Relaxed structures: ZnSiO3

In ZnSiO3, one Si atom in 12 was replaced by Ga, Sn or Sb. All runs used one cell of 60 atoms, in which the atoms and the lattice relaxed.

Ga substituting for Si in ZnSiO3 (Ibam), 1 in 12, spin-polarized, relaxed in PBEsol:
60
Lattice="0 9.3483 0.0016 0 0.0018 10.8994 8.2971 4.6733 -5.4489" pbc="T T T"
O 6.914 7.994 -4.387
Si 6.914 9.423 -3.607
O 5.577 4.476 -2.81
O 8.252 13.825 -2.809
O 5.528 9.513 -2.736
Si 6.914 4.599 -1.908
Si 4.14 9.432 -1.873
O 6.914 6.046 -1.178
O 4.121 7.996 -1.102
O 6.914 12.712 -0.857
O 4.147 10.696 -0.843
O 1.438 3.362 -0.696
Zn 5.524 7.002 -0.201
Zn 2.789 7.014 -0.085
Zn 0.012 2.343 0.12
Zn 5.525 11.716 0.065
Zn 2.79 2.303 0.163
O 6.914 7.961 0.638
O 4.189 6.006 0.796
O 1.42 7.995 0.841
O 6.914 10.832 1
O 1.394 1.329 1.066
O 4.169 3.324 1.068
Si 4.167 4.756 1.843
Si 1.373 9.259 1.865
Ga 6.914 9.259 1.916
O 0.003 4.84 2.713
O 5.531 4.839 2.745
O 2.771 4.865 2.695
O 5.311 9.101 2.702
O 2.621 9.185 2.898
Si 1.391 4.759 3.576
Si 6.914 4.76 3.62
Si 4.06 9.265 3.678
O 1.411 3.323 4.347
O 4.123 10.709 4.443
O 6.914 12.692 4.43
O 1.385 6.023 4.606
O 6.914 6.043 4.628
O 4.094 8.037 4.755
Zn 0.008 2.329 5.247
Zn 2.743 2.341 5.364
Zn 5.519 11.693 5.36
Zn 0.006 7.043 5.514
Zn 2.741 6.978 5.614
Zn 5.519 7.018 5.571
O 1.343 1.333 6.245
O 4.112 3.322 6.29
O 6.914 10.696 6.273
O 4.137 6.004 6.516
O 1.363 7.999 6.518
Si 4.159 4.586 7.314
Si 1.364 9.431 7.293
O 2.761 9.54 8.146
O 0 0.166 8.194
O 0.22 4.428 8.151
O 2.91 4.512 8.347
Si 1.471 4.592 9.126
O 1.409 6.036 9.891
Zn 0.012 7.02 10.809

Sn substituting for Si in ZnSiO3 (Ibam), 1 in 12, relaxed in PBEsol:
60
Lattice="0.0262 9.3863 -0.046 0.001 -0.0536 10.8949 8.2664 4.743 -5.4697" pbc="T T T"
Zn 8.236 7.08 -5.384
O 6.856 8.092 -4.462
Si 6.861 9.508 -3.654
O 5.785 4.573 -3.084
O 5.472 9.589 -2.792
O 8.235 9.573 -2.771
Si 6.966 4.589 -1.974
Si 4.107 9.46 -1.9
O 4.082 7.986 -1.206
O 6.85 5.946 -1.098
O 6.851 12.636 -1.118
O 1.383 3.304 -0.844
O 4.142 10.661 -0.794
Zn 5.463 6.992 -0.263
Zn 8.255 7.005 -0.297
Zn 2.759 7.056 -0.135
Zn 5.465 11.862 -0.034
Zn 8.236 11.881 -0.018
Zn 2.732 2.314 0.134
O 6.856 8.141 0.381
O 1.385 8.07 0.756
O 4.141 6.127 0.856
O 4.063 3.44 0.974
O 1.347 1.362 1.077
O 6.842 11.23 1.175
Si 4.094 4.823 1.832
Si 1.477 9.316 1.796
Sn 7.011 9.418 1.812
O 2.907 9.222 2.578
O 5.459 4.832 2.733
O 2.715 4.918 2.709
O 8.216 4.885 2.738
O 0.222 9.198 2.821
O 5.604 9.004 3.07
Si 1.342 4.731 3.582
Si 6.838 4.751 3.609
Si 4.115 9.256 3.683
O 1.392 3.258 4.276
O 4.096 10.708 4.418
O 6.882 12.706 4.35
O 6.826 6.02 4.634
O 1.292 5.935 4.682
O 3.964 8.013 4.719
Zn 5.492 11.728 5.308
Zn 8.267 11.718 5.303
Zn 2.695 2.337 5.388
Zn 5.44 7.048 5.533
Zn 2.664 6.919 5.631
O 6.881 10.739 6.238
O 1.294 1.354 6.288
O 4.068 3.333 6.288
O 4.093 6.022 6.536
O 1.336 8.057 6.46
Si 4.241 4.595 7.296
Si 1.342 9.471 7.262
O 0.601 4.441 7.811
O 2.723 9.574 8.135
O 3.167 4.493 8.529
Si 1.616 4.536 9.079
O 1.394 5.938 9.881

Sb substituting for Si in ZnSiO3 (Ibam), 1 in 12, spin-polarized, relaxed in PBEsol:
60
Lattice="0 9.3224 0.0017 0 0.0019 10.7663 8.391 4.6602 -5.3823" pbc="T T T"
O 6.992 7.97 -4.471
O 6.992 10.67 -4.485
Si 6.992 9.324 -3.566
O 5.701 4.652 -2.804
O 8.284 4.652 -2.804
O 5.595 9.33 -2.711
O 8.39 9.33 -2.711
Si 6.992 4.659 -1.839
Si 4.207 9.326 -1.834
O 6.992 6.013 -0.942
O 4.213 7.964 -0.946
O 4.213 10.683 -0.938
O 6.992 12.639 -0.922
Zn 0.011 2.323 0.013
Zn 2.808 2.31 0
Zn 0.012 7.001 0.005
Zn 2.809 7.012 -0.009
Zn 5.581 6.965 -0.001
Zn 5.581 11.679 0.011
O 1.416 1.343 0.933
O 4.178 3.308 0.943
O 4.178 6.008 0.927
O 1.418 7.977 0.927
O 6.992 7.833 0.983
O 6.992 10.805 0.989
Si 4.185 4.663 1.839
Si 1.325 9.319 1.843
Sb 6.992 9.316 2.191
O 4.976 9.315 2.27
O 2.797 4.669 2.711
O 5.59 4.668 2.692
O 2.464 9.317 3
Si 1.387 4.666 3.548
Si 6.992 4.667 3.543
Si 3.985 9.321 3.574
O 1.381 3.304 4.436
O 1.381 6.023 4.445
O 6.992 6.026 4.446
O 6.992 12.627 4.444
O 4.187 7.979 4.476
O 4.188 10.671 4.464
Zn 0.013 2.305 5.382
Zn 2.785 2.352 5.374
Zn 0.013 7.019 5.393
Zn 2.786 6.972 5.384
Zn 5.583 6.985 5.397
Zn 5.582 11.663 5.389
O 1.416 1.348 6.309
O 4.176 3.317 6.31
O 4.178 6.005 6.317
O 1.416 7.971 6.327
Si 4.269 4.659 7.225
Si 1.409 9.326 7.223
O 0.618 4.655 7.653
O 0.004 0.008 8.074
O 2.797 9.332 8.095
O 3.13 4.657 8.383
Si 1.609 4.661 8.956
O 1.406 6.011 9.846
O 1.407 3.319 9.859

Sb substituting for Si in ZnSiO3 (Ibam), 1 in 12, spin-polarized, relaxed in r2SCAN:
60
Lattice="0 9.3215 0.0017 0 0.0019 10.7289 8.3726 4.6598 -5.3636" pbc="T T T"
O 6.977 10.662 -4.464
O 6.977 7.976 -4.449
Si 6.977 9.324 -3.551
O 5.688 4.651 -2.796
O 8.267 4.651 -2.796
O 5.582 9.329 -2.702
Si 6.977 4.658 -1.838
Si 4.197 9.326 -1.831
O 6.977 6.004 -0.943
O 4.204 7.971 -0.947
O 4.204 10.674 -0.937
O 6.977 12.645 -0.923
Zn 0.012 2.319 0.019
Zn 2.802 2.313 -0.004
Zn 0.012 7.003 0.01
Zn 2.803 7.008 -0.014
Zn 5.57 6.966 -0.002
Zn 5.569 11.676 0.01
O 1.418 1.335 0.935
O 4.17 3.317 0.94
O 4.17 5.999 0.923
O 1.42 7.985 0.927
O 6.977 7.84 0.988
O 6.977 10.796 0.995
Si 4.177 4.663 1.833
Si 1.324 9.318 1.841
Sb 6.977 9.315 2.188
O 4.969 9.314 2.263
O 0 4.67 2.662
O 2.792 4.669 2.7
O 5.579 4.669 2.682
O 2.459 9.316 2.992
Si 1.385 4.666 3.533
Si 6.977 4.667 3.53
Si 3.977 9.32 3.558
O 1.377 3.312 4.417
O 1.378 6.014 4.426
O 6.977 6.016 4.433
O 4.184 10.662 4.443
O 6.977 12.635 4.43
O 4.184 7.986 4.456
Zn 2.779 2.349 5.35
Zn 0.012 2.306 5.361
Zn 0.012 7.017 5.374
Zn 2.779 6.975 5.362
Zn 5.57 6.981 5.385
Zn 5.57 11.665 5.376
O 1.412 1.339 6.287
O 4.161 3.325 6.291
O 4.163 5.997 6.3
O 1.412 7.979 6.305
Si 4.257 4.658 7.204
Si 1.405 9.325 7.198
O 0.612 4.654 7.627
O 0.003 0.009 8.046
O 2.79 9.331 8.065
O 3.122 4.656 8.356
Si 1.605 4.66 8.921
O 1.398 3.327 9.819
O 1.398 6.002 9.806
